Relaxed structures: Hf8Al

Films of Hf8Al with (001) faces were cut to different thicknesses. Each has the bulk's composition, and bare surfaces. The in-plane lattice was held at the bulk's, and all atoms relaxed.

Hf8Al (I4/mmm), relaxed in PBEsol (VASP):
{"group": "I4/mmm", "cell": {"a": 9.361, "c": 4.262}, "sites": [["Al", "2a", 0, 0, 0], ["Hf", "8h", 0.1642, 0.1642, 0.5], ["Hf", "8i", 0, 0.3317, 0]]}

The (001) surface of Hf8Al (I4/mmm), 4.3 Å film, relaxed in r2SCAN (VASP):
18
Lattice="9.4411 0 0 0 9.4411 0 0 0 15.131" pbc="T T F"
Hf 4.721 1.564 6.549
Hf 1.564 4.721 6.549
Hf 7.878 4.721 6.549
Hf 4.721 7.878 6.549
Hf 1.554 1.554 6.694
Hf 7.887 1.554 6.694
Al 4.721 4.721 6.679
Hf 1.554 7.887 6.694
Hf 7.887 7.887 6.694
Hf 3.167 3.167 8.437
Hf 6.274 3.167 8.437
Hf 3.167 6.274 8.437
Hf 6.274 6.274 8.437
Al 0 0 8.452
Hf 3.157 0 8.582
Hf 6.284 0 8.582
Hf 0 3.157 8.582
Hf 0 6.284 8.582

The (001) surface of Hf8Al (I4/mmm), 4.3 Å film, relaxed in PBEsol (VASP):
18
Lattice="9.3612 0 0 0 9.3612 0 0 0 15.131" pbc="T T F"
Hf 4.681 1.554 6.557
Hf 1.554 4.681 6.557
Hf 7.807 4.681 6.557
Hf 4.681 7.807 6.557
Hf 1.548 1.548 6.686
Hf 7.813 1.548 6.686
Al 4.681 4.681 6.666
Hf 1.548 7.813 6.686
Hf 7.813 7.813 6.686
Hf 3.132 3.132 8.445
Hf 6.229 3.132 8.445
Hf 3.132 6.229 8.445
Hf 6.229 6.229 8.445
Al 0 0 8.465
Hf 3.126 0 8.574
Hf 6.235 0 8.574
Hf 0 3.126 8.574
Hf 0 6.235 8.574

The (001) surface of Hf8Al (I4/mmm), 6.4 Å film, relaxed in r2SCAN (VASP):
27
Lattice="9.4411 0 0 0 9.4411 0 0 0 17.2621" pbc="T T F"
Hf 4.721 1.629 6.592
Hf 1.629 4.721 6.592
Al 4.721 4.721 6.626
Hf 7.812 4.721 6.592
Hf 4.721 7.812 6.592
Hf 1.524 1.524 6.658
Hf 7.918 1.524 6.658
Hf 1.524 7.918 6.658
Hf 7.918 7.918 6.658
Al 0 0 8.631
Hf 3.098 0 8.631
Hf 6.343 0 8.631
Hf 0 3.098 8.631
Hf 3.083 3.083 8.631
Hf 6.358 3.083 8.631
Hf 0 6.343 8.631
Hf 3.083 6.358 8.631
Hf 6.358 6.358 8.631
Hf 1.524 1.524 10.604
Hf 7.918 1.524 10.604
Al 4.721 4.721 10.636
Hf 1.524 7.918 10.604
Hf 7.918 7.918 10.604
Hf 4.721 1.629 10.67
Hf 1.629 4.721 10.67
Hf 7.812 4.721 10.67
Hf 4.721 7.812 10.67

The (001) surface of Hf8Al (I4/mmm), 6.4 Å film, relaxed in PBEsol (VASP):
27
Lattice="9.3612 0 0 0 9.3612 0 0 0 17.2621" pbc="T T F"
Hf 4.681 1.609 6.611
Hf 1.609 4.681 6.611
Al 4.681 4.681 6.606
Hf 7.752 4.681 6.611
Hf 4.681 7.752 6.611
Hf 1.514 1.514 6.659
Hf 7.847 1.514 6.659
Hf 1.514 7.847 6.659
Hf 7.847 7.847 6.659
Al 0 0 8.631
Hf 3.068 0 8.631
Hf 6.293 0 8.631
Hf 0 3.068 8.631
Hf 3.067 3.067 8.631
Hf 6.294 3.067 8.631
Hf 0 6.293 8.631
Hf 3.067 6.294 8.631
Hf 6.294 6.294 8.631
Hf 1.514 1.514 10.603
Hf 7.847 1.514 10.603
Hf 1.514 7.847 10.603
Hf 7.847 7.847 10.603
Hf 4.681 1.609 10.651
Hf 1.609 4.681 10.651
Al 4.681 4.681 10.656
Hf 7.752 4.681 10.651
Hf 4.681 7.752 10.651

The (001) surface of Hf8Al (I4/mmm), 8.5 Å film, relaxed in r2SCAN (VASP):
36
Lattice="9.4411 0 0 0 9.4411 0 0 0 19.3931" pbc="T T F"
Hf 4.721 1.655 6.502
Hf 1.655 4.721 6.502
Hf 7.787 4.721 6.502
Hf 4.721 7.787 6.502
Hf 1.524 1.524 6.641
Hf 7.917 1.524 6.641
Al 4.721 4.721 6.563
Hf 1.524 7.917 6.641
Hf 7.917 7.917 6.641
Hf 3.181 0 8.538
Hf 6.261 0 8.538
Hf 0 3.181 8.538
Hf 0 6.261 8.538
Al 0 0 8.608
Hf 3.131 3.131 8.571
Hf 6.31 3.131 8.571
Hf 3.131 6.31 8.571
Hf 6.31 6.31 8.571
Hf 1.589 1.589 10.822
Hf 7.852 1.589 10.822
Al 4.721 4.721 10.785
Hf 1.589 7.852 10.822
Hf 7.852 7.852 10.822
Hf 4.721 1.54 10.855
Hf 1.54 4.721 10.855
Hf 7.901 4.721 10.855
Hf 4.721 7.901 10.855
Al 0 0 12.83
Hf 3.197 3.197 12.752
Hf 6.244 3.197 12.752
Hf 3.197 6.244 12.752
Hf 6.244 6.244 12.752
Hf 3.066 0 12.891
Hf 6.375 0 12.891
Hf 0 3.066 12.891
Hf 0 6.375 12.891

The (001) surface of Hf8Al (I4/mmm), 8.5 Å film, relaxed in PBEsol (VASP):
36
Lattice="9.3612 0 0 0 9.3612 0 0 0 19.3931" pbc="T T F"
Hf 4.681 1.626 6.553
Hf 1.626 4.681 6.553
Al 4.681 4.681 6.573
Hf 7.735 4.681 6.553
Hf 4.681 7.735 6.553
Hf 1.517 1.517 6.669
Hf 7.845 1.517 6.669
Hf 1.517 7.845 6.669
Hf 7.845 7.845 6.669
Al 0 0 8.641
Hf 3.121 0 8.574
Hf 6.24 0 8.574
Hf 0 3.121 8.574
Hf 3.106 3.106 8.578
Hf 6.255 3.106 8.578
Hf 0 6.24 8.574
Hf 3.106 6.255 8.578
Hf 6.255 6.255 8.578
Hf 1.574 1.574 10.815
Hf 4.681 1.56 10.819
Hf 7.787 1.574 10.815
Hf 1.56 4.681 10.819
Al 4.681 4.681 10.752
Hf 7.801 4.681 10.819
Hf 1.574 7.787 10.815
Hf 4.681 7.801 10.819
Hf 7.787 7.787 10.815
Hf 3.164 3.164 12.725
Hf 6.197 3.164 12.725
Hf 3.164 6.197 12.725
Hf 6.197 6.197 12.725
Al 0 0 12.82
Hf 3.054 0 12.84
Hf 6.307 0 12.84
Hf 0 3.054 12.84
Hf 0 6.307 12.84
